Relaxed structures: SrLa2RuO6

One point defect at a time was put into SrLa2RuO6: Sr-on-La antisite; Li interstitial. The perfect cell has 30 atoms. Its lattice was held, and the atoms relaxed.

A neutral Sr-on-La antisite in SrLa2RuO6 (R-3), 30-atom cell, spin-polarized, relaxed in HSE06:
30
Lattice="3.0472 -5.2779 0 3.0472 5.2779 0 0 0 13.7341" pbc="T T T"
Ru 0 0 0.028
O 3.75 -3.795 1.182
O 0.933 -1.35 1.182
O 4.459 -0.132 1.182
La 3.047 1.759 1.428
Sr 3.047 -1.759 2.276
La 0 0 3.119
O 2.364 0.259 3.449
O 4.688 1.918 3.449
O 2.089 3.101 3.449
Ru 3.047 1.759 4.569
O 4.007 0.42 5.723
O 1.407 1.598 5.723
O 3.727 3.26 5.723
La 3.047 -1.759 5.916
Sr 0 0 6.909
La 3.047 1.759 7.632
O 2.362 -3.176 7.94
O 4.617 -1.645 7.94
O 2.163 -0.457 7.94
Ru 3.047 -1.759 9.146
O 3.995 -3.004 10.26
O 1.496 -1.958 10.26
O 3.651 -0.316 10.26
Sr 0 0 10.686
Sr 3.047 1.759 11.433
La 3.047 -1.759 12.349
O 1.677 0.143 12.664
O 5.132 1.381 12.664
O 2.333 3.754 12.664

A neutral Sr-on-La antisite in SrLa2RuO6 (R-3), 30-atom cell, spin-polarized, relaxed in PBEsol:
30
Lattice="3.0404 -5.2661 0 3.0404 5.2661 0 0 0 13.543" pbc="T T T"
Ru 0 0 0.044
O 3.741 -3.811 1.202
O 0.909 -1.335 1.202
O 4.47 -0.12 1.202
La 3.04 1.755 1.437
Sr 3.04 -1.755 2.212
La 0 0 3.164
O 2.376 0.234 3.399
O 4.691 1.941 3.399
O 2.055 3.092 3.399
Ru 3.04 1.755 4.503
O 4.03 0.417 5.618
O 1.387 1.568 5.618
O 3.705 3.281 5.618
La 3.04 -1.755 5.816
Sr 0 0 6.825
La 3.04 1.755 7.533
O 2.348 -3.183 7.802
O 4.623 -1.641 7.802
O 2.151 -0.442 7.802
Ru 3.04 -1.755 8.997
O 4.007 -3.012 10.136
O 1.469 -1.964 10.136
O 3.645 -0.29 10.136
Sr 0 0 10.493
Sr 3.04 1.755 11.281
La 3.04 -1.755 12.106
O 1.658 0.144 12.497
O 5.127 1.364 12.497
O 2.336 3.758 12.497

A neutral Sr-on-La antisite in SrLa2RuO6 (R-3), 30-atom cell, spin-polarized, relaxed in r2SCAN:
30
Lattice="3.0586 -5.2977 0 3.0586 5.2977 0 0 0 13.6605" pbc="T T T"
Ru 0 0 0.038
O 3.759 -3.803 1.18
O 0.944 -1.354 1.18
O 4.473 -0.141 1.18
La 3.059 1.766 1.393
Sr 3.059 -1.766 2.256
La 0 0 3.155
O 2.382 0.242 3.433
O 4.716 1.942 3.433
O 2.077 3.113 3.433
Ru 3.059 1.766 4.54
O 4.049 0.417 5.673
O 1.395 1.582 5.673
O 3.732 3.298 5.673
La 3.059 -1.766 5.845
Sr 0 0 6.888
La 3.059 1.766 7.594
O 2.367 -3.191 7.885
O 4.639 -1.652 7.885
O 2.17 -0.454 7.885
Ru 3.059 -1.766 9.093
O 4.014 -3.023 10.218
O 1.493 -1.965 10.218
O 3.669 -0.31 10.218
Sr 0 0 10.618
Sr 3.059 1.766 11.361
La 3.059 -1.766 12.301
O 1.689 0.16 12.609
O 5.134 1.383 12.609
O 2.353 3.755 12.609

A neutral Li interstitial in SrLa2RuO6 (R-3), 30-atom cell, spin-polarized, relaxed in HSE06:
31
Lattice="3.0472 -5.2779 0 3.0472 5.2779 0 0 0 13.7341" pbc="T T T"
O 4.401 -0.236 1.016
O 3.71 -3.794 1.13
O 0.946 -1.389 1.075
La 3.034 1.697 1.434
Sr 2.994 -1.813 2.35
La 3.029 5.218 2.998
O 4.547 1.781 3.327
O 2.265 0.241 3.364
O 2.067 3.13 3.373
Ru 2.811 1.739 4.53
Li 5.069 1.697 5.035
O 3.886 -3.663 5.378
O 3.999 0.469 5.838
O 3.878 3.128 5.812
La 3.202 -1.619 6.244
Sr 0.147 -0.035 6.921
La 3.256 1.794 7.788
O 4.813 -1.635 8.089
O 2.201 -0.343 8.097
O 2.48 -3.286 8.152
Ru 3.139 -1.732 9.254
O 1.496 -1.86 10.347
O 3.813 -0.226 10.328
O 4.044 -3.045 10.404
La 0.071 0.052 10.631
Sr 3.113 1.792 11.472
La 3.105 -1.722 12.391
O 2.404 3.824 12.519
O 1.686 0.182 12.611
O 5.209 1.37 12.576
Ru 0.011 -0.007 13.7

A neutral Li interstitial in SrLa2RuO6 (R-3), 30-atom cell, spin-polarized, relaxed in PBEsol:
31
Lattice="3.0404 -5.2661 0 3.0404 5.2661 0 0 0 13.543" pbc="T T T"
O 4.374 -0.292 1.041
O 3.705 -3.814 1.134
O 0.964 -1.429 1.068
La 3.026 1.656 1.349
Sr 2.987 -1.845 2.316
La 3.032 5.137 2.938
O 4.557 1.733 3.278
O 2.071 3.052 3.281
O 2.286 0.197 3.379
Ru 2.865 1.724 4.464
Li 2.122 -3.508 4.961
O 1.02 1.723 5.416
O 3.862 3.189 5.621
O 4.08 0.516 5.727
La 3.181 -1.517 6.186
Sr 0.152 0.028 6.843
La 3.203 1.871 7.632
O 2.436 -3.222 7.955
O 4.82 -1.543 8.006
O 2.195 -0.258 7.995
Ru 3.105 -1.716 9.118
O 3.983 -3.079 10.248
O 1.434 -1.884 10.174
O 3.776 -0.267 10.263
La 0.029 0.013 10.497
Sr 3.064 1.762 11.272
La 3.064 -1.751 12.211
O 1.664 0.173 12.44
O 5.121 1.343 12.442
O 2.38 3.752 12.373
Ru 3.03 5.227 13.52

A neutral Li interstitial in SrLa2RuO6 (R-3), 30-atom cell, spin-polarized, relaxed in r2SCAN:
31
Lattice="3.0586 -5.2977 0 3.0586 5.2977 0 0 0 13.6605" pbc="T T T"
O 4.388 -0.26 0.996
O 3.701 -3.766 1.121
O 0.968 -1.387 1.061
La 3.032 1.712 1.381
Sr 2.983 -1.814 2.384
La 6.075 -0.031 3.002
O 2.256 0.255 3.339
O 4.505 1.801 3.298
O 2.063 3.17 3.394
Ru 2.781 1.743 4.517
Li 5.034 1.729 5.009
O 3.807 -3.712 5.223
O 4.014 0.454 5.801
O 3.921 3.121 5.793
La 3.27 -1.656 6.221
Sr 0.185 -0.057 6.836
La 3.322 1.783 7.797
O 2.561 -3.348 8.114
O 4.888 -1.627 8.081
O 2.219 -0.349 8.056
Ru 3.174 -1.741 9.21
O 1.499 -1.888 10.266
O 3.827 -0.206 10.27
O 4.073 -3.053 10.371
La 0.08 0.051 10.529
Sr 3.13 1.802 11.411
La 3.122 -1.725 12.381
O 5.213 1.382 12.518
O 2.425 3.832 12.453
O 1.701 0.203 12.555
Ru 0.007 0 13.626
